Tetragonal Sc2HfTl from first principles

Sc2HfTl was modelled from Sc2ZrIn (P4/mmm) by replacing Zr by Hf, then replacing In by Tl.

The geometry is from r2SCAN (our DFT code, 500 eV cutoff) under symmetry constraints. Single-point runs followed with RPA@r2SCAN (VASP). Values from the hybrid HSE06 (our DFT code) and PBEsol (our DFT code) follow a separate relaxation.

Computing times, on virtual CPUs of a shared AMD EPYC server
Method | k-points | One run
r2SCAN (our DFT code) | 12×12×5 | 32 s on 1 CPU
r2SCAN (VASP) | 12×12×5 | not given
PBEsol (our DFT code) | 12×12×5 | 26 s on 1 CPU
v2-sregTM (VASP) | 12×12×5 | not given
TPSS (VASP) | 12×12×5 | not given
HSE06 (our DFT code) | 11×11×5 | 32 s on 6 CPUs
HISS (our DFT code) | 11×11×5 | 36 s on 6 CPUs
RPA@r2SCAN (VASP) | n/a | not given
One run is the wall time to compute the 4-atom cell from scratch, at fixed geometry with those k-points, plus any analysis of its bands, orbitals and charges, which differs between methods. The RPA's time for a cell covers about twenty starts of its program, on the primitive cell and several k-meshes, which count as one run.

The RPA's numerical error is about 5 meV per atom in a crystal with a clear gap and 15 in one without, or at times three times that, so it doesn't resolve smaller differences. HSE06 tends to make a metal's bands too wide and its moments too large, so a GGA is often nearer to measurement. The density of states is a broadened average over interpolated bands, and can be 20% or more from the value at the Fermi level itself. The k-mesh alone can make changes of about 3% in the density of states, so its trend here is hardly resolved.

The crystal is tetragonal, P4/mmm (No. 123), with a = 3.327 Å, c = 8.333 Å. Its sites are Sc 2g (0, 0, 0.255); Hf 1c (1/2, 1/2, 0); Tl 1d (1/2, 1/2, 1/2).

At 0 K, PBEsol finds no imaginary vibration at the zone centre.

Property | Method and value
Formation energy (eV/atom) | r2SCAN gives −0.184, HSE06 gives −0.180, PBEsol gives −0.186, RPA@r2SCAN gives −0.145
Volume per atom (Å³) | r2SCAN gives 23.06, HSE06 gives 23.26, PBEsol gives 22.28
Bulk modulus (GPa) | PBEsol gives 79
Density of states within 0.4 eV of E_F (states/eV per atom) | r2SCAN gives 0.96, HSE06 gives 0.78, PBEsol gives 1.01
Shear modulus (GPa) | PBEsol gives 44
Debye temperature from elasticity (K) | PBEsol gives 264

It has no band gap in r2SCAN, and the states at the Fermi level are mainly Sc d and Hf d. It has none in HSE06 or HISS either.